Relaxed structures: Ca2NiAuN

One point defect at a time was put into Ca2NiAuN: N vacancy; Ca vacancy; Au-on-Ni antisite. The perfect cell has 30 atoms. Its lattice was held, and the atoms relaxed.

Ca2NiAuN (P4/mmm), relaxed in PBEsol (VASP):
{"group": "P4/mmm", "cell": {"a": 4.958, "c": 3.559}, "sites": [["Au", "1c", 0.5, 0.5, 0], ["Ca", "2e", 0, 0.5, 0.5], ["N", "1b", 0, 0, 0.5], ["Ni", "1a", 0, 0, 0]]}

A neutral N vacancy in Ca2NiAuN (P4/mmm), 30-atom cell, spin-polarized, relaxed in r2SCAN (VASP):
{"group": "I4/mmm", "cell": {"a": 7.074, "c": 21.548}, "sites": [["Au", "4d", 0, 0.5, 0.25], ["Au", "8g", 0, 0.5, 0.0823], ["Ca", "8h", 0.2488, 0.2488, 0.5], ["Ca", "16m", 0.2494, 0.2494, 0.1659], ["N", "2b", 0, 0, 0.5], ["N", "4e", 0, 0, 0.1651], ["N", "4e", 0, 0, 0.3333], ["Ni", "4e", 0, 0, 0.0813], ["Ni", "4e", 0, 0, 0.2494], ["Ni", "4e", 0, 0, 0.4165]]}

A neutral N vacancy in Ca2NiAuN (P4/mmm), 30-atom cell, spin-polarized, relaxed in PBEsol (VASP):
{"group": "I4/mmm", "cell": {"a": 7.012, "c": 21.356}, "sites": [["Au", "4d", 0, 0.5, 0.25], ["Au", "8g", 0, 0.5, 0.082], ["Ca", "8h", 0.2496, 0.2496, 0.5], ["Ca", "16m", 0.2492, 0.2492, 0.1659], ["N", "2b", 0, 0, 0.5], ["N", "4e", 0, 0, 0.1651], ["N", "4e", 0, 0, 0.3335], ["Ni", "4e", 0, 0, 0.0812], ["Ni", "4e", 0, 0, 0.2496], ["Ni", "4e", 0, 0, 0.4168]]}

A neutral Ca vacancy in Ca2NiAuN (P4/mmm), 30-atom cell, relaxed in r2SCAN (VASP):
{"group": "Fmmm", "cell": {"a": 10.004, "b": 10.004, "c": 21.548}, "sites": [["Au", "8c", 0, 0.25, 0.25], ["Au", "16m", 0, 0.244, 0.4173], ["Ca", "4b", 0, 0, 0.5], ["Ca", "8e", 0.25, 0.25, 0], ["Ca", "8i", 0, 0, 0.1583], ["Ca", "8i", 0, 0, 0.3327], ["Ca", "16j", 0.25, 0.25, 0.1666], ["N", "8g", 0.2429, 0, 0.5], ["N", "16n", 0.25, 0, 0.1659], ["Ni", "8d", 0.25, 0, 0.25], ["Ni", "16n", 0.2439, 0, 0.4179]]}

A neutral Ca vacancy in Ca2NiAuN (P4/mmm), 30-atom cell, relaxed in PBEsol (VASP):
{"group": "Fmmm", "cell": {"a": 9.917, "b": 9.917, "c": 21.356}, "sites": [["Au", "8c", 0, 0.25, 0.25], ["Au", "16m", 0, 0.2437, 0.4173], ["Ca", "4b", 0, 0, 0.5], ["Ca", "8e", 0.25, 0.25, 0], ["Ca", "8i", 0, 0, 0.1587], ["Ca", "8i", 0, 0, 0.3327], ["Ca", "16j", 0.25, 0.25, 0.1666], ["N", "8g", 0.2439, 0, 0.5], ["N", "16n", 0.2499, 0, 0.334], ["Ni", "8d", 0.25, 0, 0.25], ["Ni", "16n", 0.2441, 0, 0.4178]]}

A neutral Au-on-Ni antisite in Ca2NiAuN (P4/mmm), 30-atom cell, relaxed in r2SCAN (VASP):
{"group": "I4/mmm", "cell": {"a": 7.074, "c": 21.548}, "sites": [["Au", "2a", 0, 0, 0], ["Au", "4c", 0, 0.5, 0], ["Au", "8g", 0, 0.5, 0.1678], ["Ca", "8f", 0.25, 0.25, 0.25], ["Ca", "16m", 0.2493, 0.2493, 0.4152], ["N", "4e", 0, 0, 0.0921], ["N", "4e", 0, 0, 0.2551], ["N", "4e", 0, 0, 0.4182], ["Ni", "2b", 0, 0, 0.5], ["Ni", "4e", 0, 0, 0.1734], ["Ni", "4e", 0, 0, 0.3361]]}

A neutral Au-on-Ni antisite in Ca2NiAuN (P4/mmm), 30-atom cell, relaxed in PBEsol (VASP):
{"group": "I4/mmm", "cell": {"a": 7.012, "c": 21.356}, "sites": [["Au", "2a", 0, 0, 0], ["Au", "4c", 0, 0.5, 0], ["Au", "8g", 0, 0.5, 0.1678], ["Ca", "8f", 0.25, 0.25, 0.25], ["Ca", "16m", 0.2491, 0.2491, 0.4152], ["N", "4e", 0, 0, 0.0918], ["N", "4e", 0, 0, 0.2548], ["N", "4e", 0, 0, 0.4181], ["Ni", "2b", 0, 0, 0.5], ["Ni", "4e", 0, 0, 0.1731], ["Ni", "4e", 0, 0, 0.3359]]}
